Relaxed structures: Sn4SeS3

Biaxial strain was applied to Sn4SeS3 in the (010) plane. Positive strain is tensile. Indices refer to the conventional cell of the ordered crystal (Pm). The atoms and the rest of the lattice relaxed, so that the only stress is the imposed one.

Sn4SeS3 (Pm), relaxed in HSE06 (VASP):
{"group": "Pm", "cell": {"a": 6.061, "b": 4.053, "c": 8.742, "beta": 108.07}, "sites": [["S", "1a", 0.6958, 0, 0.6694], ["S", "1b", 0.3062, 0.5, 0.3235], ["S", "1b", 0.3067, 0.5, 0.82], ["Se", "1a", 0.7135, 0, 0.1681], ["Sn", "1a", 0.2375, 0, 0.1125], ["Sn", "1a", 0.245, 0, 0.6099], ["Sn", "1b", 0.7568, 0.5, 0.8814], ["Sn", "1b", 0.76, 0.5, 0.3957]]}

Sn4SeS3 (Pm), relaxed in PBEsol (VASP):
{"group": "Pm", "cell": {"a": 5.977, "b": 4.068, "c": 8.258, "beta": 108.3}, "sites": [["S", "1a", 0.7025, 0, 0.6647], ["S", "1b", 0.2979, 0.5, 0.3223], ["S", "1b", 0.2982, 0.5, 0.82], ["Se", "1a", 0.7237, 0, 0.1682], ["Sn", "1a", 0.2427, 0, 0.0887], ["Sn", "1a", 0.2444, 0, 0.5869], ["Sn", "1b", 0.7557, 0.5, 0.9061], ["Sn", "1b", 0.7561, 0.5, 0.4235]]}

Sn4SeS3 (Pm), relaxed in r2SCAN (VASP):
{"group": "Pm", "cell": {"a": 6.084, "b": 4.048, "c": 8.862, "beta": 108.33}, "sites": [["S", "1a", 0.6959, 0, 0.6702], ["S", "1b", 0.3068, 0.5, 0.8194], ["S", "1b", 0.3068, 0.5, 0.3233], ["Se", "1a", 0.7128, 0, 0.1685], ["Sn", "1a", 0.2358, 0, 0.1153], ["Sn", "1a", 0.2438, 0, 0.6124], ["Sn", "1b", 0.7581, 0.5, 0.8787], ["Sn", "1b", 0.7615, 0.5, 0.3928]]}

Sn4SeS3 (Pm), relaxed in N12 (VASP):
{"group": "Pm", "cell": {"a": 5.97, "b": 4.03, "c": 8.66, "beta": 108.37}, "sites": [["S", "1a", 0.6995, 0, 0.6702], ["S", "1b", 0.3027, 0.5, 0.3229], ["S", "1b", 0.3035, 0.5, 0.8194], ["Se", "1a", 0.7171, 0, 0.1685], ["Sn", "1a", 0.2349, 0, 0.1117], ["Sn", "1a", 0.2425, 0, 0.6092], ["Sn", "1b", 0.7596, 0.5, 0.8817], ["Sn", "1b", 0.7616, 0.5, 0.3969]]}

Sn4SeS3 (Pm), -1.2% biaxial strain in the (010) plane, relaxed in HSE06 (VASP):
{"group": "Pm", "cell": {"a": 5.986, "b": 4.075, "c": 8.651, "beta": 108.05}, "sites": [["S", "1a", 0.6993, 0, 0.6699], ["S", "1b", 0.3034, 0.5, 0.3231], ["S", "1b", 0.304, 0.5, 0.8197], ["Se", "1a", 0.716, 0, 0.1687], ["Sn", "1a", 0.2345, 0, 0.1104], ["Sn", "1a", 0.2428, 0, 0.6081], ["Sn", "1b", 0.7592, 0.5, 0.8831], ["Sn", "1b", 0.7622, 0.5, 0.3976]]}

Sn4SeS3 (Pm), -1.2% biaxial strain in the (010) plane, relaxed in PBEsol (VASP):
{"group": "Pm", "cell": {"a": 5.904, "b": 4.102, "c": 8.159, "beta": 108.29}, "sites": [["S", "1a", 0.706, 0, 0.666], ["S", "1b", 0.295, 0.5, 0.3216], ["S", "1b", 0.2952, 0.5, 0.8196], ["Se", "1a", 0.7264, 0, 0.1696], ["Sn", "1a", 0.241, 0, 0.0852], ["Sn", "1a", 0.2431, 0, 0.584], ["Sn", "1b", 0.7572, 0.5, 0.9086], ["Sn", "1b", 0.7574, 0.5, 0.4259]]}

Sn4SeS3 (Pm), -1.2% biaxial strain in the (010) plane, relaxed in r2SCAN (VASP):
{"group": "Pm", "cell": {"a": 6.011, "b": 4.074, "c": 8.747, "beta": 108.33}, "sites": [["S", "1a", 0.6988, 0, 0.6701], ["S", "1b", 0.3044, 0.5, 0.3231], ["S", "1b", 0.3048, 0.5, 0.8193], ["Se", "1a", 0.7146, 0, 0.1686], ["Sn", "1a", 0.2331, 0, 0.113], ["Sn", "1a", 0.2419, 0, 0.6103], ["Sn", "1b", 0.7605, 0.5, 0.8809], ["Sn", "1b", 0.7634, 0.5, 0.3952]]}

Sn4SeS3 (Pm), -1.2% biaxial strain in the (010) plane, relaxed in N12 (VASP):
{"group": "Pm", "cell": {"a": 5.897, "b": 4.057, "c": 8.554, "beta": 108.35}, "sites": [["S", "1a", 0.7032, 0, 0.6708], ["S", "1b", 0.2992, 0.5, 0.322], ["S", "1b", 0.3006, 0.5, 0.8189], ["Se", "1a", 0.7197, 0, 0.1693], ["Sn", "1a", 0.2335, 0, 0.1086], ["Sn", "1a", 0.241, 0, 0.6067], ["Sn", "1b", 0.7616, 0.5, 0.8845], ["Sn", "1b", 0.7626, 0.5, 0.3998]]}

Sn4SeS3 (Pm), -2.4% biaxial strain in the (010) plane, relaxed in HSE06 (VASP):
{"group": "Pm", "cell": {"a": 5.913, "b": 4.103, "c": 8.546, "beta": 108.05}, "sites": [["S", "1a", 0.7023, 0, 0.6701], ["S", "1b", 0.3006, 0.5, 0.3224], ["S", "1b", 0.3016, 0.5, 0.8194], ["Se", "1a", 0.718, 0, 0.1692], ["Sn", "1a", 0.2329, 0, 0.1077], ["Sn", "1a", 0.2414, 0, 0.6059], ["Sn", "1b", 0.7611, 0.5, 0.8856], ["Sn", "1b", 0.7634, 0.5, 0.4003]]}

Sn4SeS3 (Pm), -2.4% biaxial strain in the (010) plane, relaxed in PBEsol (VASP):
{"group": "Pm", "cell": {"a": 5.833, "b": 4.139, "c": 8.06, "beta": 108.29}, "sites": [["S", "1a", 0.7094, 0, 0.6678], ["S", "1b", 0.292, 0.5, 0.3209], ["S", "1b", 0.2924, 0.5, 0.8192], ["Se", "1a", 0.7293, 0, 0.1716], ["Sn", "1a", 0.24, 0, 0.0808], ["Sn", "1a", 0.242, 0, 0.5802], ["Sn", "1b", 0.7581, 0.5, 0.4287], ["Sn", "1b", 0.7582, 0.5, 0.9113]]}

Sn4SeS3 (Pm), -2.4% biaxial strain in the (010) plane, relaxed in r2SCAN (VASP):
{"group": "Pm", "cell": {"a": 5.938, "b": 4.1, "c": 8.641, "beta": 108.33}, "sites": [["S", "1a", 0.7017, 0, 0.6703], ["S", "1b", 0.302, 0.5, 0.3226], ["S", "1b", 0.3026, 0.5, 0.819], ["Se", "1a", 0.7165, 0, 0.1688], ["Sn", "1a", 0.2306, 0, 0.1107], ["Sn", "1a", 0.24, 0, 0.6084], ["Sn", "1b", 0.7628, 0.5, 0.8831], ["Sn", "1b", 0.7652, 0.5, 0.3977]]}

Sn4SeS3 (Pm), -2.4% biaxial strain in the (010) plane, relaxed in N12 (VASP):
{"group": "Pm", "cell": {"a": 5.825, "b": 4.087, "c": 8.45, "beta": 108.35}, "sites": [["S", "1a", 0.707, 0, 0.6719], ["S", "1b", 0.2956, 0.5, 0.3206], ["S", "1b", 0.2976, 0.5, 0.8181], ["Se", "1a", 0.7227, 0, 0.1707], ["Sn", "1a", 0.2326, 0, 0.105], ["Sn", "1a", 0.24, 0, 0.604], ["Sn", "1b", 0.7629, 0.5, 0.4028], ["Sn", "1b", 0.763, 0.5, 0.8874]]}

Sn4SeS3 (Pm), -3.6% biaxial strain in the (010) plane, relaxed in HSE06 (VASP):
{"group": "Pm", "cell": {"a": 5.84, "b": 4.133, "c": 8.441, "beta": 108.05}, "sites": [["S", "1a", 0.7056, 0, 0.6707], ["S", "1b", 0.2977, 0.5, 0.3216], ["S", "1b", 0.2989, 0.5, 0.8189], ["Se", "1a", 0.7206, 0, 0.17], ["Sn", "1a", 0.2317, 0, 0.1048], ["Sn", "1a", 0.2401, 0, 0.6035], ["Sn", "1b", 0.7626, 0.5, 0.888], ["Sn", "1b", 0.7642, 0.5, 0.403]]}

Sn4SeS3 (Pm), -3.6% biaxial strain in the (010) plane, relaxed in PBEsol (VASP):
{"group": "Pm", "cell": {"a": 5.761, "b": 4.179, "c": 7.961, "beta": 108.29}, "sites": [["S", "1a", 0.7132, 0, 0.6699], ["S", "1b", 0.2888, 0.5, 0.3201], ["S", "1b", 0.2893, 0.5, 0.8187], ["Se", "1a", 0.7321, 0, 0.1736], ["Sn", "1a", 0.2388, 0, 0.0768], ["Sn", "1a", 0.2414, 0, 0.5768], ["Sn", "1b", 0.7588, 0.5, 0.4309], ["Sn", "1b", 0.759, 0.5, 0.9136]]}

Sn4SeS3 (Pm), -3.6% biaxial strain in the (010) plane, relaxed in r2SCAN (VASP):
{"group": "Pm", "cell": {"a": 5.865, "b": 4.132, "c": 8.535, "beta": 108.33}, "sites": [["S", "1a", 0.7049, 0, 0.671], ["S", "1b", 0.2992, 0.5, 0.3218], ["S", "1b", 0.3003, 0.5, 0.8185], ["Se", "1a", 0.7186, 0, 0.1694], ["Sn", "1a", 0.2283, 0, 0.1082], ["Sn", "1a", 0.2384, 0, 0.6065], ["Sn", "1b", 0.765, 0.5, 0.8853], ["Sn", "1b", 0.7666, 0.5, 0.3999]]}

Sn4SeS3 (Pm), -3.6% biaxial strain in the (010) plane, relaxed in N12 (VASP):
{"group": "Pm", "cell": {"a": 5.754, "b": 4.12, "c": 8.346, "beta": 108.35}, "sites": [["S", "1a", 0.7103, 0, 0.6728], ["S", "1b", 0.2925, 0.5, 0.3195], ["S", "1b", 0.2948, 0.5, 0.8173], ["Se", "1a", 0.7254, 0, 0.1719], ["Sn", "1a", 0.2316, 0, 0.1017], ["Sn", "1a", 0.2386, 0, 0.6012], ["Sn", "1b", 0.7638, 0.5, 0.4059], ["Sn", "1b", 0.7644, 0.5, 0.8902]]}

Sn4SeS3 (Pm), -3.6% biaxial strain in the (010) plane, other dimensions held, relaxed in HSE06 (VASP):
{"group": "Pm", "cell": {"a": 5.84, "b": 4.05, "c": 8.441, "beta": 108.05}, "sites": [["S", "1a", 0.7049, 0, 0.6686], ["S", "1b", 0.2982, 0.5, 0.3236], ["S", "1b", 0.2995, 0.5, 0.8206], ["Se", "1a", 0.7195, 0, 0.1682], ["Sn", "1a", 0.2306, 0, 0.1042], ["Sn", "1a", 0.2386, 0, 0.6027], ["Sn", "1b", 0.7643, 0.5, 0.8886], ["Sn", "1b", 0.7658, 0.5, 0.404]]}

Sn4SeS3 (Pm), -3.6% biaxial strain in the (010) plane, other dimensions held, relaxed in PBEsol (VASP):
{"group": "Pm", "cell": {"a": 5.761, "b": 4.069, "c": 7.961, "beta": 108.29}, "sites": [["S", "1a", 0.7111, 0, 0.6693], ["S", "1b", 0.2905, 0.5, 0.3221], ["S", "1b", 0.2913, 0.5, 0.8205], ["Se", "1a", 0.73, 0, 0.1731], ["Sn", "1a", 0.2367, 0, 0.0747], ["Sn", "1a", 0.2385, 0, 0.5744], ["Sn", "1b", 0.7613, 0.5, 0.4321], ["Sn", "1b", 0.7619, 0.5, 0.9143]]}

Sn4SeS3 (Pm), -3.6% biaxial strain in the (010) plane, other dimensions held, relaxed in r2SCAN (VASP):
{"group": "Pm", "cell": {"a": 5.865, "b": 4.051, "c": 8.535, "beta": 108.33}, "sites": [["S", "1a", 0.7041, 0, 0.669], ["S", "1b", 0.2999, 0.5, 0.3238], ["S", "1b", 0.3007, 0.5, 0.8202], ["Se", "1a", 0.7178, 0, 0.1679], ["Sn", "1a", 0.228, 0, 0.107], ["Sn", "1a", 0.2371, 0, 0.6051], ["Sn", "1b", 0.7661, 0.5, 0.8862], ["Sn", "1b", 0.7677, 0.5, 0.4013]]}

Sn4SeS3 (Pm), -3.6% biaxial strain in the (010) plane, other dimensions held, relaxed in N12 (VASP):
{"group": "Pm", "cell": {"a": 5.754, "b": 4.031, "c": 8.346, "beta": 108.35}, "sites": [["S", "1a", 0.709, 0, 0.6703], ["S", "1b", 0.2934, 0.5, 0.322], ["S", "1b", 0.2959, 0.5, 0.8196], ["Se", "1a", 0.724, 0, 0.1698], ["Sn", "1a", 0.2303, 0, 0.1012], ["Sn", "1a", 0.2365, 0, 0.6005], ["Sn", "1b", 0.7655, 0.5, 0.4066], ["Sn", "1b", 0.7666, 0.5, 0.8906]]}
